Relaxed structures: SnPt3SSe7

In SnPt3SSe7, every Sn atom was replaced by Ti, Nb or Hf. Each began in the structure of SnPt3SSe7, and the atoms and the lattice relaxed within its symmetry.

SnPt3SSe7 (Pm), relaxed in r2SCAN+D3(BJ)-ATM (doubtful: it relaxed to a cell whose proportions differ from the given one's by over 8%):
{"group": "Pm", "cell": {"a": 6.437, "b": 3.721, "c": 11.387, "beta": 90.27}, "sites": [["Pt", "1a", 0.5029, 0, 0.9955], ["Pt", "1b", 0.0005, 0.5, 0.5024], ["Pt", "1b", 0.9956, 0.5, 0.9965], ["S", "1b", 0.6669, 0.5, 0.8936], ["Se", "1a", 0.1481, 0, 0.3791], ["Se", "1a", 0.1633, 0, 0.8817], ["Se", "1a", 0.8344, 0, 0.1127], ["Se", "1a", 0.8527, 0, 0.6255], ["Se", "1b", 0.3154, 0.5, 0.635], ["Se", "1b", 0.333, 0.5, 0.1067], ["Se", "1b", 0.6864, 0.5, 0.369], ["Sn", "1a", 0.5008, 0, 0.5022]]}

TiPt3SSe7 (Pm), relaxed in PBE+D3(BJ):
{"group": "Pm", "cell": {"a": 6.237, "b": 3.665, "c": 10.603, "beta": 91.01}, "sites": [["Pt", "1a", 0.5101, 0, 0.0022], ["Pt", "1b", 0.0033, 0.5, 0.0077], ["Pt", "1b", 0.9685, 0.5, 0.4932], ["S", "1b", 0.6708, 0.5, 0.1172], ["Se", "1a", 0.1565, 0, 0.6157], ["Se", "1a", 0.1798, 0, 0.1339], ["Se", "1a", 0.8192, 0, 0.3453], ["Se", "1a", 0.8459, 0, 0.8757], ["Se", "1b", 0.3218, 0.5, 0.3752], ["Se", "1b", 0.3317, 0.5, 0.8793], ["Se", "1b", 0.6542, 0.5, 0.6522], ["Ti", "1a", 0.5382, 0, 0.5023]]}

TiPt3SSe7 (Pm), relaxed in r2SCAN+D3(BJ)-ATM (doubtful: it relaxed to a cell whose proportions differ from the given one's by over 8%):
{"group": "Pm", "cell": {"a": 6.207, "b": 3.647, "c": 11.607, "beta": 91.34}, "sites": [["Pt", "1a", 0.5116, 0, 0.0038], ["Pt", "1b", 0.0051, 0.5, 0.0057], ["Pt", "1b", 0.9712, 0.5, 0.4938], ["S", "1b", 0.6764, 0.5, 0.1085], ["Se", "1a", 0.1519, 0, 0.6074], ["Se", "1a", 0.1798, 0, 0.1227], ["Se", "1a", 0.8197, 0, 0.3598], ["Se", "1a", 0.8423, 0, 0.8858], ["Se", "1b", 0.3164, 0.5, 0.3834], ["Se", "1b", 0.3353, 0.5, 0.8904], ["Se", "1b", 0.6575, 0.5, 0.6375], ["Ti", "1a", 0.5328, 0, 0.5013]]}

NbPt3SSe7 (Pm), relaxed in r2SCAN+D3(BJ)-ATM (doubtful: it relaxed to a cell whose proportions differ from the given one's by over 8%):
{"group": "Pm", "cell": {"a": 6.235, "b": 3.628, "c": 11.689, "beta": 91.33}, "sites": [["Nb", "1a", 0.5318, 0, 0.4994], ["Pt", "1a", 0.5193, 0, 0.0028], ["Pt", "1b", 0.0129, 0.5, 0.0048], ["Pt", "1b", 0.9542, 0.5, 0.4954], ["S", "1b", 0.6847, 0.5, 0.1072], ["Se", "1a", 0.1462, 0, 0.6086], ["Se", "1a", 0.1889, 0, 0.1211], ["Se", "1a", 0.8146, 0, 0.3558], ["Se", "1a", 0.849, 0, 0.886], ["Se", "1b", 0.3044, 0.5, 0.3843], ["Se", "1b", 0.3418, 0.5, 0.8899], ["Se", "1b", 0.6523, 0.5, 0.6448]]}

HfPt3SSe7 (Pm), relaxed in r2SCAN+D3(BJ)-ATM (doubtful: it relaxed to a cell whose proportions differ from the given one's by over 8%):
{"group": "Pm", "cell": {"a": 6.261, "b": 3.694, "c": 11.773, "beta": 91.64}, "sites": [["Hf", "1a", 0.5225, 0, 0.5012], ["Pt", "1a", 0.5166, 0, 0.0038], ["Pt", "1b", 0.0101, 0.5, 0.0052], ["Pt", "1b", 0.9674, 0.5, 0.4936], ["S", "1b", 0.6826, 0.5, 0.1055], ["Se", "1a", 0.1365, 0, 0.6097], ["Se", "1a", 0.1847, 0, 0.1188], ["Se", "1a", 0.8276, 0, 0.3592], ["Se", "1a", 0.8461, 0, 0.8892], ["Se", "1b", 0.3017, 0.5, 0.3782], ["Se", "1b", 0.3402, 0.5, 0.8937], ["Se", "1b", 0.664, 0.5, 0.6418]]}
